Relaxed structures: La3InSn3

One point defect at a time was put into La3InSn3: In vacancy; La vacancy (7-fold site); La vacancy (8-fold site). The perfect cell has 28 atoms. Its lattice was held, and the atoms relaxed.

La3InSn3 (P-1), relaxed in r2SCAN:
{"group": "P-1", "cell": {"a": 4.746, "b": 6.52, "c": 15.219, "alpha": 81.74, "beta": 81.03, "gamma": 68.66}, "sites": [["In", "2i", 0.2723, 0.0766, 0.3781], ["La", "2i", 0.0125, 0.3503, 0.6232], ["La", "2i", 0.1068, 0.7099, 0.077], ["La", "2i", 0.2299, 0.7668, 0.773], ["Sn", "2i", 0.3668, 0.7258, 0.5413], ["Sn", "2i", 0.3825, 0.1584, 0.0759], ["Sn", "2i", 0.4975, 0.7826, 0.2231]]}

La3InSn3 (P-1), relaxed in PBEsol:
{"group": "P-1", "cell": {"a": 4.69, "b": 6.418, "c": 14.991, "alpha": 81.85, "beta": 81.0, "gamma": 68.57}, "sites": [["In", "2i", 0.2729, 0.0767, 0.3772], ["La", "2i", 0.0144, 0.3475, 0.6225], ["La", "2i", 0.1083, 0.7071, 0.0767], ["La", "2i", 0.2287, 0.7686, 0.7738], ["Sn", "2i", 0.3659, 0.7263, 0.5422], ["Sn", "2i", 0.3846, 0.1549, 0.0754], ["Sn", "2i", 0.4986, 0.7796, 0.2234]]}

A neutral In vacancy in La3InSn3 (P-1), 28-atom cell, relaxed in r2SCAN:
27
Lattice="-6.0733 2.3728 0.0056 6.0733 7.1185 -0.0056 -1.4354 -2.3728 -14.9639" pbc="T T T"
Sn -0.407 0.003 -13.85
La -3.09 2.381 -13.819
Sn -0.347 4.741 -13.809
La 2.989 4.739 -13.814
La -5.707 -0.001 -11.567
Sn -2.373 0.014 -11.618
La 0.344 2.376 -11.552
Sn -2.399 4.73 -11.608
La -2.913 2.378 -9.253
La 3.137 4.742 -9.328
In -0.322 -0.039 -9.234
In -0.352 4.789 -9.223
Sn 0.998 2.371 -8.087
Sn 1.087 7.12 -8.069
Sn -2.091 -0.235 -6.734
Sn -2.149 4.974 -6.722
In -1.116 2.373 -5.819
La -4.631 2.323 -5.662
La 1.426 4.796 -5.68
Sn 0.892 2.375 -3.395
La -1.817 4.764 -3.427
Sn 0.782 7.115 -3.431
La 4.254 7.098 -3.424
La -4.511 2.344 -1.194
Sn -1.16 2.374 -1.166
La 1.558 4.775 -1.19
Sn -1.169 7.119 -1.173

A neutral In vacancy in La3InSn3 (P-1), 28-atom cell, relaxed in PBEsol:
27
Lattice="-5.9748 2.3448 0.0127 5.9748 7.0344 -0.0127 -1.3945 -2.3448 -14.7403" pbc="T T T"
Sn -0.399 0.005 -13.668
La -3.046 2.346 -13.613
Sn -0.357 4.685 -13.626
La 2.939 4.69 -13.604
La -5.618 0.004 -11.406
Sn -2.339 0.021 -11.428
La 0.338 2.342 -11.397
Sn -2.361 4.666 -11.423
La 3.099 4.688 -9.2
In -0.311 -0.034 -9.119
La -2.831 2.346 -9.081
In -0.334 4.726 -9.105
Sn 1.01 2.337 -7.975
Sn 1.049 7.039 -7.94
Sn -2.01 -0.314 -6.612
Sn -2.048 5 -6.597
In -1.099 2.342 -5.745
La -4.544 2.307 -5.571
La 1.419 4.731 -5.593
Sn 0.867 2.348 -3.364
La -1.783 4.714 -3.354
Sn 0.762 7.034 -3.41
La 4.179 7.007 -3.359
La -4.43 2.321 -1.179
La 1.55 4.715 -1.182
Sn -1.132 2.344 -1.136
Sn -1.109 7.035 -1.115

A neutral La vacancy (7-fold site) in La3InSn3 (P-1), 28-atom cell, relaxed in r2SCAN:
27
Lattice="-6.0733 2.3728 0.0056 6.0733 7.1185 -0.0056 -1.4354 -2.3728 -14.9639" pbc="T T T"
Sn -0.507 0.055 -13.866
La -3.095 2.397 -13.871
La 2.934 4.717 -13.866
Sn -0.472 4.707 -13.842
Sn -2.474 -0.016 -11.651
La -5.797 0.005 -11.61
La 0.26 2.37 -11.572
Sn -2.478 4.755 -11.643
In -0.413 -0.008 -9.336
La -3.013 2.37 -9.311
La 3.057 4.748 -9.32
In -0.413 4.752 -9.308
Sn 0.887 2.355 -8.116
Sn 0.903 7.136 -8.097
Sn -2.309 -0.007 -6.854
Sn -2.28 4.748 -6.825
La 1.606 4.729 -5.653
La -4.458 2.389 -5.609
In -0.986 2.356 -5.612
In -0.99 7.129 -5.616
La -1.698 4.77 -3.359
La 4.341 7.083 -3.385
Sn 1.001 2.443 -3.284
Sn 1.03 7.061 -3.309
La -4.432 2.394 -1.162
Sn -1.065 2.358 -1.142
Sn -0.902 7.116 -1.127

A neutral La vacancy (7-fold site) in La3InSn3 (P-1), 28-atom cell, relaxed in PBEsol:
27
Lattice="-5.9748 2.3448 0.0127 5.9748 7.0344 -0.0127 -1.3945 -2.3448 -14.7403" pbc="T T T"
Sn -0.467 0.069 -13.673
La -3.059 2.364 -13.653
Sn -0.447 4.635 -13.661
La 2.894 4.667 -13.665
La -5.692 0.002 -11.45
Sn -2.421 -0.013 -11.469
Sn -2.422 4.698 -11.461
La 0.276 2.346 -11.406
In -0.397 -0.006 -9.211
La -2.936 2.34 -9.162
In -0.397 4.696 -9.178
La 3.037 4.695 -9.182
Sn 0.892 2.326 -8.003
Sn 0.901 7.054 -7.994
Sn -2.251 -0.006 -6.734
Sn -2.229 4.691 -6.708
La 1.577 4.677 -5.581
In -0.936 2.327 -5.53
La -4.378 2.358 -5.505
In -0.939 7.045 -5.535
La -1.67 4.703 -3.313
La 4.271 7.009 -3.333
Sn 1.003 2.44 -3.222
Sn 1.017 6.949 -3.239
Sn -1.061 2.329 -1.121
La -4.366 2.363 -1.126
Sn -0.965 7.033 -1.113

A neutral La vacancy (8-fold site) in La3InSn3 (P-1), 28-atom cell, relaxed in r2SCAN:
27
Lattice="-6.0733 2.3728 0.0056 6.0733 7.1185 -0.0056 -1.4354 -2.3728 -14.9639" pbc="T T T"
Sn -0.526 0.012 -13.84
Sn -0.511 4.854 -13.802
La -3.197 2.34 -13.655
La 3.01 4.788 -13.718
La 0.329 2.451 -11.596
Sn -2.427 4.741 -11.556
Sn -2.344 0.008 -11.514
In -5.811 1.83 -10.297
In -0.27 4.786 -9.268
La -2.776 2.366 -9.214
La 3.246 4.8 -9.243
Sn 0.771 2.154 -8.237
Sn 0.774 7.192 -8.04
Sn -2.384 0.026 -6.839
Sn -2.424 4.784 -6.846
In -1.029 2.384 -5.708
La 1.5 4.78 -5.653
La -4.534 2.395 -5.564
In -1.107 7.169 -5.634
La -1.77 4.765 -3.383
La 4.276 7.151 -3.362
Sn 0.979 2.422 -3.306
Sn 0.942 7.126 -3.282
La -4.486 2.406 -1.143
Sn -1.135 2.424 -1.087
La 1.611 4.776 -1.077
Sn -1.099 7.102 -1.052

A neutral La vacancy (8-fold site) in La3InSn3 (P-1), 28-atom cell, relaxed in PBEsol:
27
Lattice="-5.9748 2.3448 0.0127 5.9748 7.0344 -0.0127 -1.3945 -2.3448 -14.7403" pbc="T T T"
Sn -0.48 0.028 -13.622
Sn -0.446 4.812 -13.564
La 2.973 4.744 -13.493
La -3.125 2.328 -13.45
La 0.325 2.397 -11.397
Sn -2.331 0.038 -11.298
Sn -2.352 4.695 -11.338
In -5.545 1.527 -10.562
La -2.735 2.367 -9.056
La 3.262 4.753 -9.095
In -0.236 4.721 -9.031
Sn 0.7 2.019 -8.142
Sn 0.745 7.227 -7.952
Sn -2.33 0.03 -6.753
Sn -2.404 4.74 -6.702
In -1.019 2.367 -5.6
La 1.437 4.744 -5.615
La -4.472 2.371 -5.46
In -1.112 7.096 -5.506
Sn 0.948 2.42 -3.256
La -1.754 4.723 -3.301
La 4.199 7.077 -3.29
Sn 0.923 7.04 -3.24
La -4.413 2.39 -1.11
Sn -1.114 2.402 -1.068
La 1.597 4.734 -1.041
Sn -1.069 7.036 -1.011
